Hexagonal Mg2Ag3Cd3 from first principles

The starting structure is that of MgCd3 (P6_3/mmc), with half of the Cd replaced by Ag in one ordered arrangement.

We optimised the atoms and lattice with plane-wave r2SCAN in VASP, keeping the symmetry. For comparison we relaxed it with PBEsol (VASP) and the machine-learned potential PET-OMAD-S.

Computing times, on virtual CPUs of a shared Intel Xeon server
Method | k-points | One run
r2SCAN (VASP) | 7×7×7 | not given
r2SCAN (GPAW) | 7×7×7 | 4.5 min on 8 CPUs
PBEsol (VASP) | 7×7×7 | not given
r2SCAN+rVV10 (VASP) | 7×7×7 | not given
PET-OMAD-S | n/a | under 1 s on 1 CPU
One run is the wall time to compute the 8-atom cell from scratch, at fixed geometry with those k-points, plus any analysis of its bands, orbitals and charges, which differs between methods.

The density of states is a broadened average over interpolated bands, and can be 20% or more from the value at the Fermi level itself. The k-mesh alone can make changes of about 3% in the density of states, so its trend here is hardly resolved.

Hexagonal, P-6m2 (No. 187), with a = 6.038 Å, c = 4.793 Å
Mg 1f (2/3, 1/3, 1/2), 1c (1/3, 2/3, 0)
Ag 3k (0.1687, 0.3374, 1/2)
Cd 3j (0.3284, 0.1642, 0)

At 0 K, PBEsol finds no imaginary vibration at the zone centre.

Formation energy (eV/atom): r2SCAN gives −0.121, PBEsol gives −0.152, PET-OMAD-S gives −0.154
Volume per atom (Å³): r2SCAN gives 18.92, PBEsol gives 18.41, PET-OMAD-S gives 18.36
Bulk modulus (GPa): PBEsol gives 78, PET-OMAD-S gives 73
Density of states at E_F (states/eV per atom): r2SCAN gives 0.30, PBEsol gives 0.30
Highest phonon at Γ (cm⁻¹): PBEsol gives 246, PET-OMAD-S gives 250

It has no band gap in r2SCAN.